Relaxed structures: Ti4AuIn3

In Ti4AuIn3, one In atom in 12 (site 2 of 2) was replaced by Al, Zn or Sn. All runs used one cell of 32 atoms, in which the atoms and the lattice relaxed.

Al substituting for In (site 2 of 2) in Ti4AuIn3 (P4/mmm), 1 in 12, relaxed in r2SCAN:
{"group": "I4mm", "cell": {"a": 5.915, "c": 33.274}, "sites": [["Al", "2a", 0, 0, 0.3711], ["Au", "2a", 0, 0, 0.2492], ["Au", "2a", 0, 0, 0.7502], ["Au", "4b", 0, 0.5, 0.2517], ["In", "2a", 0, 0, 0.1285], ["In", "2a", 0, 0, 0.4996], ["In", "2a", 0, 0, 0.6284], ["In", "2a", 0, 0, 0.8714], ["In", "2a", 0, 0, 0.9989], ["In", "4b", 0, 0.5, 0.1287], ["In", "4b", 0, 0.5, 0.3715], ["In", "4b", 0, 0.5, 0.4992], ["Ti", "8c", 0.2465, 0.2465, 0.4343], ["Ti", "8c", 0.2468, 0.2468, 0.3087], ["Ti", "8c", 0.2495, 0.2495, 0.6932], ["Ti", "8c", 0.2497, 0.2497, 0.064]]}

Al substituting for In (site 2 of 2) in Ti4AuIn3 (P4/mmm), 1 in 12, relaxed in PBEsol:
{"group": "I4mm", "cell": {"a": 5.875, "c": 32.883}, "sites": [["Al", "2a", 0, 0, 0.3711], ["Au", "2a", 0, 0, 0.2493], ["Au", "2a", 0, 0, 0.7505], ["Au", "4b", 0, 0.5, 0.2515], ["In", "2a", 0, 0, 0.1286], ["In", "2a", 0, 0, 0.4997], ["In", "2a", 0, 0, 0.6284], ["In", "2a", 0, 0, 0.8714], ["In", "2a", 0, 0, 0.9989], ["In", "4b", 0, 0.5, 0.1286], ["In", "4b", 0, 0.5, 0.3715], ["In", "4b", 0, 0.5, 0.4993], ["Ti", "8c", 0.2465, 0.2465, 0.4343], ["Ti", "8c", 0.247, 0.247, 0.3086], ["Ti", "8c", 0.2494, 0.2494, 0.6932], ["Ti", "8c", 0.2497, 0.2497, 0.064]]}

Zn substituting for In (site 2 of 2) in Ti4AuIn3 (P4/mmm), 1 in 12, relaxed in r2SCAN:
{"group": "I4mm", "cell": {"a": 5.921, "c": 33.142}, "sites": [["Au", "2a", 0, 0, 0.2502], ["Au", "2a", 0, 0, 0.7518], ["Au", "4b", 0, 0.5, 0.2511], ["In", "2a", 0, 0, 0.1287], ["In", "2a", 0, 0, 0.4993], ["In", "2a", 0, 0, 0.6285], ["In", "2a", 0, 0, 0.8714], ["In", "2a", 0, 0, 0.9985], ["In", "4b", 0, 0.5, 0.1286], ["In", "4b", 0, 0.5, 0.3714], ["In", "4b", 0, 0.5, 0.4989], ["Ti", "8c", 0.2454, 0.2454, 0.309], ["Ti", "8c", 0.2457, 0.2457, 0.4339], ["Ti", "8c", 0.2493, 0.2493, 0.6934], ["Ti", "8c", 0.2496, 0.2496, 0.0637], ["Zn", "2a", 0, 0, 0.3714]]}

Zn substituting for In (site 2 of 2) in Ti4AuIn3 (P4/mmm), 1 in 12, relaxed in PBEsol:
{"group": "I4mm", "cell": {"a": 5.875, "c": 32.791}, "sites": [["Au", "2a", 0, 0, 0.2501], ["Au", "2a", 0, 0, 0.7518], ["Au", "4b", 0, 0.5, 0.251], ["In", "2a", 0, 0, 0.1287], ["In", "2a", 0, 0, 0.4994], ["In", "2a", 0, 0, 0.6284], ["In", "2a", 0, 0, 0.8715], ["In", "2a", 0, 0, 0.9985], ["In", "4b", 0, 0.5, 0.1286], ["In", "4b", 0, 0.5, 0.3715], ["In", "4b", 0, 0.5, 0.4989], ["Ti", "8c", 0.2455, 0.2455, 0.4339], ["Ti", "8c", 0.2456, 0.2456, 0.309], ["Ti", "8c", 0.2492, 0.2492, 0.6933], ["Ti", "8c", 0.2496, 0.2496, 0.0639], ["Zn", "2a", 0, 0, 0.3715]]}

Sn substituting for In (site 2 of 2) in Ti4AuIn3 (P4/mmm), 1 in 12, relaxed in r2SCAN:
{"group": "I4mm", "cell": {"a": 5.943, "c": 33.309}, "sites": [["Au", "2a", 0, 0, 0.25], ["Au", "2a", 0, 0, 0.75], ["Au", "4b", 0, 0.5, 0.2499], ["In", "2a", 0, 0, 0.1286], ["In", "2a", 0, 0, 0.5], ["In", "2a", 0, 0, 0.6286], ["In", "2a", 0, 0, 0.8714], ["In", "2a", 0, 0, 0.9999], ["In", "4b", 0, 0.5, 0.1286], ["In", "4b", 0, 0.5, 0.3714], ["In", "4b", 0, 0.5, 0.5], ["Sn", "2a", 0, 0, 0.3712], ["Ti", "8c", 0.2498, 0.2498, 0.8071], ["Ti", "8c", 0.2499, 0.2499, 0.4358], ["Ti", "8c", 0.2499, 0.2499, 0.193], ["Ti", "8c", 0.25, 0.25, 0.0641]]}

Sn substituting for In (site 2 of 2) in Ti4AuIn3 (P4/mmm), 1 in 12, relaxed in PBEsol:
{"group": "I4mm", "cell": {"a": 5.904, "c": 32.89}, "sites": [["Au", "2a", 0, 0, 0.25], ["Au", "2a", 0, 0, 0.7501], ["Au", "4b", 0, 0.5, 0.25], ["In", "2a", 0, 0, 0.1286], ["In", "2a", 0, 0, 0.5], ["In", "2a", 0, 0, 0.6286], ["In", "2a", 0, 0, 0.8715], ["In", "2a", 0, 0, 0.9999], ["In", "4b", 0, 0.5, 0.1286], ["In", "4b", 0, 0.5, 0.3714], ["In", "4b", 0, 0.5, 0.4999], ["Sn", "2a", 0, 0, 0.3713], ["Ti", "8c", 0.2498, 0.2498, 0.8071], ["Ti", "8c", 0.2499, 0.2499, 0.4357], ["Ti", "8c", 0.2499, 0.2499, 0.0642], ["Ti", "8c", 0.25, 0.25, 0.1931]]}
